Relaxed structures: CaLa2Ir

The outermost plane of Ca on both faces of a (11-20) film of CaLa2Ir was replaced by Sr, Y or Ba. The film has 16 atoms in its cell. They relaxed, at the in-plane lattice that an earlier step gave it.

A (11-20) film of CaLa2Ir, about 8 Å thick (on the ordered crystal's own axes), relaxed in PBEsol:
16
Lattice="9.9632 0 0 -1.7171 6.9552 0 0 0 19.2042" pbc="T T F"
Ir 4.982 0 6.549
La 3.007 1.834 6.617
La 5.239 5.121 6.617
Ca -0.859 3.478 6.76
La 6.178 1.473 8.537
Ir 4.123 3.478 8.482
La 2.068 5.482 8.537
Ca 0 0 8.668
Ca -0.859 3.478 10.536
Ir 4.982 0 10.722
La 2.927 2.004 10.667
La 5.32 4.951 10.667
Ca 0 0 12.444
La 6.097 1.644 12.587
La 2.149 5.312 12.587
Ir 4.123 3.478 12.655

A (11-20) film of CaLa2Ir, about 8 Å thick (on the ordered crystal's own axes), relaxed in r2SCAN:
16
Lattice="9.9632 0 0 -1.7171 6.9552 0 0 0 19.2042" pbc="T T F"
Ir 4.982 0 6.487
La 2.998 1.826 6.546
La 5.248 5.13 6.546
Ca -0.859 3.478 6.656
Ir 4.123 3.478 8.447
La 6.181 1.481 8.514
La 2.065 5.475 8.514
Ca 0 0 8.653
Ca -0.859 3.478 10.551
La 2.923 1.997 10.69
La 5.323 4.958 10.69
Ir 4.982 0 10.758
Ca 0 0 12.548
La 6.106 1.652 12.658
Ir 4.123 3.478 12.717
La 2.14 5.303 12.658

A (11-20) film of CaLa2Ir, about 8 Å thick (on the ordered crystal's own axes), with Sr for the outermost Ca, relaxed in PBEsol:
16
Lattice="9.9632 0 0 -1.7171 6.9552 0 0 0 19.104" pbc="T T F"
Sr -0.859 3.478 6.425
Ir 4.982 0 6.489
La 3.019 1.824 6.573
La 5.227 5.131 6.573
Ir 4.123 3.478 8.442
La 6.177 1.474 8.488
La 2.069 5.481 8.488
Ca 0 0 8.659
Ca -0.859 3.478 10.445
La 2.928 2.004 10.616
La 5.318 4.951 10.616
Ir 4.982 0 10.662
La 6.086 1.653 12.531
La 2.16 5.302 12.531
Ir 4.123 3.478 12.615
Sr 0 0 12.679

A (11-20) film of CaLa2Ir, about 8 Å thick (on the ordered crystal's own axes), with Sr for the outermost Ca, relaxed in r2SCAN:
16
Lattice="9.9632 0 0 -1.7171 6.9552 0 0 0 19.104" pbc="T T F"
Sr -0.859 3.478 6.282
Ir 4.982 0 6.425
La 3.016 1.816 6.505
La 5.23 5.139 6.505
Ir 4.123 3.478 8.415
La 6.184 1.483 8.463
La 2.062 5.472 8.463
Ca 0 0 8.641
Ca -0.859 3.478 10.463
La 2.921 1.994 10.641
La 5.325 4.961 10.641
Ir 4.982 0 10.689
La 6.088 1.662 12.599
La 2.158 5.293 12.599
Ir 4.123 3.478 12.679
Sr 0 0 12.822

A (11-20) film of CaLa2Ir, about 8 Å thick (on the ordered crystal's own axes), with Y for the outermost Ca, spin-polarized, relaxed in PBEsol:
16
Lattice="9.9632 0 0 -1.7171 6.9552 0 0 0 19.104" pbc="T T F"
Ir 4.982 0 6.503
La 3.001 1.845 6.555
La 5.245 5.11 6.555
Y -0.859 3.478 7.055
Ir 4.123 3.478 8.431
Ca 0 0 8.522
La 6.194 1.483 8.486
La 2.052 5.472 8.486
La 2.91 1.995 10.618
Ca -0.859 3.478 10.582
La 5.336 4.96 10.618
Ir 4.982 0 10.673
Y 0 0 12.049
La 6.104 1.633 12.549
La 2.143 5.322 12.549
Ir 4.123 3.478 12.601

A (11-20) film of CaLa2Ir, about 8 Å thick (on the ordered crystal's own axes), with Y for the outermost Ca, spin-polarized, relaxed in r2SCAN:
16
Lattice="9.9632 0 0 -1.7171 6.9552 0 0 0 19.104" pbc="T T F"
Ir 4.982 0 6.405
La 2.992 1.846 6.531
La 5.255 5.109 6.531
Y -0.859 3.478 6.883
La 6.216 1.485 8.436
Ir 4.123 3.478 8.446
La 2.03 5.471 8.436
Ca 0 0 8.618
Ca -0.859 3.478 10.486
Ir 4.982 0 10.658
La 2.889 1.993 10.668
La 5.357 4.962 10.668
Y 0 0 12.221
La 6.113 1.632 12.573
La 2.133 5.324 12.573
Ir 4.123 3.478 12.699

A (11-20) film of CaLa2Ir, about 8 Å thick (on the ordered crystal's own axes), with Ba for the outermost Ca, relaxed in PBEsol:
16
Lattice="9.9632 0 0 -1.7171 6.9552 0 0 0 19.104" pbc="T T F"
Ba -0.859 3.478 6.24
Ir 4.982 0 6.474
La 3.023 1.816 6.576
La 5.223 5.139 6.576
Ir 4.123 3.478 8.45
La 6.172 1.474 8.487
La 2.074 5.481 8.487
Ca 0 0 8.681
Ca -0.859 3.478 10.423
La 2.933 2.004 10.617
La 5.314 4.951 10.617
Ir 4.982 0 10.654
La 6.081 1.661 12.528
La 2.165 5.294 12.528
Ir 4.123 3.478 12.63
Ba 0 0 12.864

A (11-20) film of CaLa2Ir, about 8 Å thick (on the ordered crystal's own axes), with Ba for the outermost Ca, relaxed in r2SCAN:
16
Lattice="9.9632 0 0 -1.7171 6.9552 0 0 0 19.104" pbc="T T F"
Ba -0.859 3.478 6.052
Ir 4.982 0 6.399
La 3.025 1.811 6.517
La 5.221 5.144 6.517
Ir 4.123 3.478 8.438
La 6.181 1.488 8.452
La 2.066 5.467 8.452
Ca 0 0 8.673
Ca -0.859 3.478 10.431
Ir 4.982 0 10.666
La 2.924 1.99 10.652
La 5.322 4.965 10.652
La 6.079 1.666 12.587
La 2.167 5.289 12.587
Ir 4.123 3.478 12.705
Ba 0 0 13.052
